Computed properties of TiIrGe (P-6m2)

The starting structure is a calculated one from the Alexandria database (agm001258134).

The geometry is from r2SCAN (our DFT code, 500 eV cutoff) under symmetry constraints. Values from PBEsol (our DFT code) follow a separate relaxation.

Computing times, on virtual CPUs of a shared AMD EPYC server
Method | k-points | One run
r2SCAN (our DFT code) | 11×11×14 | 38 s on 1 CPU
PBEsol (our DFT code) | 11×11×14 | 23 s on 1 CPU
OFR2 (VASP) | 11×11×14 | not given
TPSS (VASP) | 11×11×14 | not given
HSE06 (our DFT code) | 9×9×11 | 35 s on 4 CPUs
HISS+SOC (our DFT code) | 9×9×11 | 99 s on 12 CPUs
RPA@r2SCAN (VASP) | n/a | not given
PBEsol+DMFT (w2dynamics) | 22×18×18 | not given
One run is the wall time to compute the 3-atom cell from scratch, at fixed geometry with those k-points, plus any analysis of its bands, orbitals and charges, which differs between methods. The RPA's time for a cell covers about twenty starts of its program, on the primitive cell and several k-meshes, which count as one run. DMFT's k-points and times are for primitive cells, which can have fewer atoms, and one run covers its bands and all the iterations of its loop.

The plasma energy is the unscreened one, from the bands' slopes on the Fermi surface, which was sampled on a fine grid of its own, and not on the k-mesh. It is not the plasmon's energy, which is shifted by transitions between bands. Among metals that have been measured, Drude fits to optical data mostly come within 10% of such values for simple and noble metals. They are up to about 40% lower for transition metals and their compounds, and lower still for strongly correlated ones. The mean over directions is a root mean square. Spin-orbit coupling can matter with Ir: in tests on metals with 5d elements, it lowered the plasma energy by 5% typically and 17% at most. The product ρλ of resistivity and mean free path follows from the Fermi surface alone, which was sampled on a fine grid of its own, and not on the k-mesh. It assumes one mean free path λ for all electrons, and gives neither ρ nor λ by itself. The smaller it is, the less resistivity a thin film's or wire's surfaces add. As a guide to real films it is rough: among metals that have been measured, fits to resistivity against thickness match it for some, and are larger for most, at times tenfold. The mean over directions is a harmonic one, and can be far from the value in any one direction: here the values in the basal plane and along c differ by a factor of up to 2.4. Spin-orbit coupling can matter with Ir: in tests on W and Pt, it raised ρλ by 10 to 25%.

The crystal is hexagonal (P-6m2). Its primitive cell in JSON:
{"lattice_angstrom": [[4.2523, 0.0, 0.0], [-2.1261, 3.6826, 0.0], [0.0, 0.0, 2.8678]], "species": ["Ti", "Ge", "Ir"], "fractional": [[0.0, 0.0, 0.0], [0.6667, 0.3333, 0.5], [0.3333, 0.6667, 0.5]]}

At 0 K, PBEsol finds an imaginary vibration in a supercell of 288 atoms, which may only come from too few k-points, though PBEsol in the program Quantum ESPRESSO finds no imaginary vibration at the zone centre. The RPA's numerical error is about 5 meV per atom in a crystal with a clear gap and 15 in one without, or at times three times that, so it doesn't resolve smaller differences. In RPA@r2SCAN (VASP), at the r2SCAN geometry, this crystal's formation energy from the elements is −0.719 eV/atom.

Property | r2SCAN | PBEsol
Formation energy (eV/atom) | −0.750 | −0.753
Volume per atom (Å³) | 14.97 | 14.74
Drude plasma energy (mean over directions), in eV | 5.14 | 5.14
Resistivity times mean free path, ρλ (mean over directions), in 10⁻¹⁶ Ω m² | 9.7 | 9.7

It has no band gap in r2SCAN, and the states at the Fermi level are mainly Ti d and Ir d. It has none in HSE06 or HISS+SOC either. Dynamical mean-field theory (PBEsol+DMFT in w2dynamics; U = 3.7 eV and J = 0.57 eV on Ti d) describes the paramagnet at 600 K. Such results depend on U and J. The paramagnet is a Fermi liquid. It has a mass enhancement of 1.2 and no large unscreened d moment.